Relaxed structures: SiS2

In a sheet of SiS2, a fraction x of the S atoms was replaced by Se. Every composition used one cell of 12 atoms with 8 of these sites, and the atoms and the in-plane lattice relaxed.

A sheet of Si4SeS7, relaxed in PBE:
12
Lattice="-0.042 -8.0956 0 6.0295 0.0312 0 0 0 16.0992" pbc="T T F"
Se 3.509 -1.121 6.4
S 0.513 -2.847 6.517
S 0.28 -7.247 6.674
S 3.24 -4.906 6.677
Si 2.52 -2.971 7.306
Si 5.618 -1.05 7.307
Si 0.432 -6.987 8.803
Si 3.431 -5.148 8.803
S 2.726 -3.211 9.434
S 5.795 -0.795 9.435
S 2.425 -6.854 9.634
S 5.436 -5.25 9.606

A sheet of SiSeS, relaxed in PBE:
12
Lattice="0 -8.2972 0 6.1187 0 0 0 0 16.1742" pbc="T T F"
Se 0.225 -7.371 6.527
Se 0.521 -2.991 6.467
S 3.592 -1.292 6.505
S 3.376 -4.956 6.766
Si 5.604 -1.118 7.285
Si 2.641 -3.015 7.37
Si 0.418 -7.164 8.804
Si 3.574 -5.267 8.889
S 5.802 -0.808 9.408
Se 2.834 -3.222 9.647
Se 2.538 -7.139 9.707
S 5.586 -5.44 9.669

A sheet of Si2Se3S, relaxed in PBE:
12
Lattice="0 -8.5277 0 6.1198 0 0 0 0 16.2242" pbc="T T F"
Se 3.553 -1.247 6.492
Se 0.318 -7.663 6.599
Se 3.255 -5.16 6.603
S 0.507 -2.957 6.569
Si 2.521 -3.106 7.354
Si 5.69 -1.186 7.354
Si 0.539 -7.37 8.87
Si 3.49 -5.45 8.87
Se 2.742 -3.4 9.625
Se 5.925 -0.896 9.622
S 2.553 -7.22 9.656
Se 5.627 -5.511 9.732

A sheet of SiSe2, relaxed in PBE:
12
Lattice="0 -8.5194 0 6.2795 0 0 0 0 16.2742" pbc="T T F"
Se 0.514 -3.025 6.472
Se 3.654 -1.235 6.472
Se 0.285 -7.614 6.646
Se 3.425 -5.165 6.646
Si 2.651 -3.106 7.349
Si 5.791 -1.154 7.349
Si 0.489 -7.366 8.925
Si 3.629 -5.413 8.925
Se 2.854 -3.354 9.628
Se 5.994 -0.905 9.628
Se 2.626 -7.284 9.802
Se 5.766 -5.495 9.802
